Relaxed structures: NaCa2TlI6

In NaCa2TlI6, one I atom in 18 (site 1 of 4) was replaced by Cl, Se or Te. All runs used one cell of 30 atoms, in which the atoms and the lattice relaxed.

NaCa2TlI6 (Amm2), relaxed in r2SCAN (VASP):
{"group": "Amm2", "cell": {"a": 11.595, "b": 4.52, "c": 14.924}, "sites": [["Ca", "4c", 0.2455, 0, 0.9989], ["I", "2a", 0, 0, 0.0896], ["I", "2b", 0.5, 0, 0.9265], ["I", "4c", 0.1832, 0, 0.3597], ["I", "4c", 0.3075, 0, 0.6359], ["Na", "2a", 0, 0, 0.7426], ["Tl", "2b", 0.5, 0, 0.2523]]}

NaCa2TlI6 (Amm2), relaxed in PBEsol (VASP):
{"group": "Amm2", "cell": {"a": 11.379, "b": 4.442, "c": 14.647}, "sites": [["Ca", "4c", 0.2458, 0, 0.9989], ["I", "2a", 0, 0, 0.0897], ["I", "2b", 0.5, 0, 0.9252], ["I", "4c", 0.1853, 0, 0.3575], ["I", "4c", 0.3084, 0, 0.6375], ["Na", "2a", 0, 0, 0.7458], ["Tl", "2b", 0.5, 0, 0.2516]]}

Cl substituting for I (site 1 of 4) in NaCa2TlI6 (Amm2), 1 in 18, relaxed in r2SCAN (VASP):
{"group": "Amm2", "cell": {"a": 11.372, "b": 13.564, "c": 14.961}, "sites": [["Ca", "4c", 0.2699, 0, 0.0047], ["Ca", "8f", 0.2438, 0.1673, 0.5006], ["Cl", "2b", 0.5, 0, 0.0671], ["I", "2a", 0, 0, 0.927], ["I", "4c", 0.183, 0, 0.6412], ["I", "4c", 0.3092, 0, 0.3658], ["I", "4d", 0, 0.1655, 0.4054], ["I", "4e", 0.5, 0.167, 0.5735], ["I", "8f", 0.1901, 0.1647, 0.1404], ["I", "8f", 0.3107, 0.1673, 0.8634], ["Na", "2a", 0, 0, 0.247], ["Na", "4d", 0, 0.1533, 0.7696], ["Tl", "2b", 0.5, 0, 0.7447], ["Tl", "4e", 0.5, 0.1603, 0.2382]]}

Cl substituting for I (site 1 of 4) in NaCa2TlI6 (Amm2), 1 in 18, relaxed in PBEsol (VASP):
{"group": "Amm2", "cell": {"a": 11.168, "b": 13.33, "c": 14.678}, "sites": [["Ca", "4c", 0.2703, 0, 0.0051], ["Ca", "8f", 0.2438, 0.167, 0.5005], ["Cl", "2b", 0.5, 0, 0.0696], ["I", "2a", 0, 0, 0.9284], ["I", "4c", 0.185, 0, 0.6432], ["I", "4c", 0.3104, 0, 0.364], ["I", "4d", 0, 0.1635, 0.4046], ["I", "4e", 0.5, 0.1666, 0.5741], ["I", "8f", 0.1912, 0.1654, 0.1425], ["I", "8f", 0.3107, 0.1674, 0.8616], ["Na", "2a", 0, 0, 0.2428], ["Na", "4d", 0, 0.156, 0.7669], ["Tl", "2b", 0.5, 0, 0.745], ["Tl", "4e", 0.5, 0.1615, 0.2398]]}

Se substituting for I (site 1 of 4) in NaCa2TlI6 (Amm2), 1 in 18, spin-polarized, relaxed in r2SCAN (VASP):
{"group": "Amm2", "cell": {"a": 11.514, "b": 13.513, "c": 14.846}, "sites": [["Ca", "4c", 0.2551, 0, 0.0061], ["Ca", "8f", 0.2449, 0.1669, 0.5011], ["I", "2a", 0, 0, 0.9197], ["I", "4c", 0.1827, 0, 0.642], ["I", "4c", 0.3104, 0, 0.3651], ["I", "4d", 0, 0.1668, 0.4093], ["I", "4e", 0.5, 0.1652, 0.5762], ["I", "8f", 0.1851, 0.1677, 0.1433], ["I", "8f", 0.3123, 0.1668, 0.8661], ["Na", "2a", 0, 0, 0.2549], ["Na", "4d", 0, 0.1598, 0.7618], ["Se", "2b", 0.5, 0, 0.0699], ["Tl", "2b", 0.5, 0, 0.7532], ["Tl", "4e", 0.5, 0.1491, 0.2197]]}

Se substituting for I (site 1 of 4) in NaCa2TlI6 (Amm2), 1 in 18, spin-polarized, relaxed in PBEsol (VASP):
{"group": "Amm2", "cell": {"a": 11.288, "b": 13.255, "c": 14.563}, "sites": [["Ca", "4c", 0.26, 0, 0.0065], ["Ca", "8f", 0.245, 0.167, 0.5008], ["I", "2a", 0, 0, 0.9233], ["I", "4c", 0.1847, 0, 0.6435], ["I", "4c", 0.3111, 0, 0.3621], ["I", "4d", 0, 0.1645, 0.4081], ["I", "4e", 0.5, 0.1642, 0.5771], ["I", "8f", 0.1867, 0.1683, 0.1451], ["I", "8f", 0.3105, 0.167, 0.8625], ["Na", "2a", 0, 0, 0.2476], ["Na", "4d", 0, 0.1599, 0.7614], ["Se", "2b", 0.5, 0, 0.0756], ["Tl", "2b", 0.5, 0, 0.7541], ["Tl", "4e", 0.5, 0.1498, 0.2241]]}

Te substituting for I (site 1 of 4) in NaCa2TlI6 (Amm2), 1 in 18, spin-polarized, relaxed in r2SCAN (VASP):
{"group": "Amm2", "cell": {"a": 11.625, "b": 13.494, "c": 14.927}, "sites": [["Ca", "4c", 0.2441, 0, 0.0003], ["Ca", "8f", 0.2452, 0.1676, 0.5016], ["I", "2a", 0, 0, 0.9082], ["I", "4c", 0.1838, 0, 0.6403], ["I", "4c", 0.3073, 0, 0.3651], ["I", "4d", 0, 0.1669, 0.4108], ["I", "4e", 0.5, 0.172, 0.574], ["I", "8f", 0.1818, 0.1664, 0.1407], ["I", "8f", 0.3083, 0.1673, 0.8636], ["Na", "2a", 0, 0, 0.2573], ["Na", "4d", 0, 0.1667, 0.7557], ["Te", "2b", 0.5, 0, 0.074], ["Tl", "2b", 0.5, 0, 0.7484], ["Tl", "4e", 0.5, 0.1585, 0.2483]]}

Te substituting for I (site 1 of 4) in NaCa2TlI6 (Amm2), 1 in 18, spin-polarized, relaxed in PBEsol (VASP):
{"group": "Amm2", "cell": {"a": 11.401, "b": 13.259, "c": 14.635}, "sites": [["Ca", "4c", 0.2459, 0, 0.0012], ["Ca", "8f", 0.2455, 0.1676, 0.5011], ["I", "2a", 0, 0, 0.9096], ["I", "4c", 0.1863, 0, 0.6425], ["I", "4c", 0.3085, 0, 0.3626], ["I", "4d", 0, 0.1663, 0.4104], ["I", "4e", 0.5, 0.1723, 0.5748], ["I", "8f", 0.1836, 0.1668, 0.143], ["I", "8f", 0.3096, 0.1668, 0.8618], ["Na", "2a", 0, 0, 0.2524], ["Na", "4d", 0, 0.1666, 0.7536], ["Te", "2b", 0.5, 0, 0.0795], ["Tl", "2b", 0.5, 0, 0.7473], ["Tl", "4e", 0.5, 0.1588, 0.2486]]}
